Computed properties of Pb7S2Se3Te2 (R3m)

This crystal was modelled from Cd7S2Se3Te2 (R3m; itself made from CdSe by substitution) by replacing Cd by Pb.

How was it computed?
We optimised the atoms and lattice with plane-wave r2SCAN in our DFT code, keeping the symmetry. For comparison we relaxed it with the hybrid HSE06 (our DFT code) and PBEsol (our DFT code).

Computing times, on virtual CPUs of a shared AMD EPYC server
Method | k-points | One run
r2SCAN (our DFT code) | 6×6×6 | 2.1 min on 2 CPUs
PBEsol (our DFT code) | 6×6×6 | 2.6 min on 1 CPU
r2SCAN+rVV10 (our DFT code) | 6×6×6 | 91 s on 2 CPUs
TASK (VASP) | 6×6×6 | not given
HSE12s (our DFT code) | 4×4×4 | 70 s on 8 CPUs
HSE06 (our DFT code) | 4×4×4 | 82 s on 8 CPUs
One run is the wall time to compute the 14-atom cell from scratch, at fixed geometry with those k-points, plus any analysis of its bands, orbitals and charges, which differs between methods. Semilocal runs correct the energies, forces and stresses of HSE12s (our DFT code) and HSE06 (our DFT code) for a coarse k-mesh, and a single run's time leaves them out.

The cell's proportions changed by 39% as it relaxed. A machine-learned potential finds that this structure, once disturbed, distorts and gains at least 118 meV per atom. Spin-orbit coupling is left out of the properties listed below, though the crystal holds Pb and Te. The formation energy's elemental references include the S8 molecule. The HSE06 k-mesh is coarse, which can put its gap about 0.1 eV off.

Where are the atoms?
The crystal is trigonal, R3m (No. 160, hexagonal axes), with a = 4.221 Å, c = 106.318 Å. Its sites are S 3a (0, 0, 0.6088), 3a (0, 0, 0.7473); Se 3a (0, 0, 0.3205), 3a (0, 0, 0.1774), 3a (0, 0, 0.0342); Pb 3a (0, 0, 0.0011), 3a (0, 0, 0.2876), 3a (0, 0, 0.5761), 3a (0, 0, 0.8579), 3a (0, 0, 0.1440), 3a (0, 0, 0.4262), 3a (0, 0, 0.7149); Te 3a (0, 0, 0.8929), 3a (0, 0, 0.4609).

What is known of its stability?
The polar vibrations of monochalcogenides of Ge, Sn or Pb are sensitive to the pseudopotential, the basis and, with a narrow gap or none, the k-mesh. Under one functional, two programs can differ on them by tens of cm⁻¹, and even on whether the cell is stable, so a difference between methods needn't come from the functional. At 0 K, r2SCAN finds a vibration that is very soft or unstable.

What does the calculation predict?
Property | r2SCAN | HSE06 | PBEsol
Band gap (eV) | 0.82 | 1.15 | 0.41
Formation energy (eV/atom) | −0.436 | −0.380 | −0.267
Volume per atom (Å³) | 39.07 | 39.50 | 37.31
Harmonic-mean electron mass (m_e) | 0.495 | 0.487 | 0.421

In r2SCAN the gap is indirect; the valence edge is mainly Te p, S p and Se p. TASK in the program VASP disagrees on the band gap, giving 1.60 eV.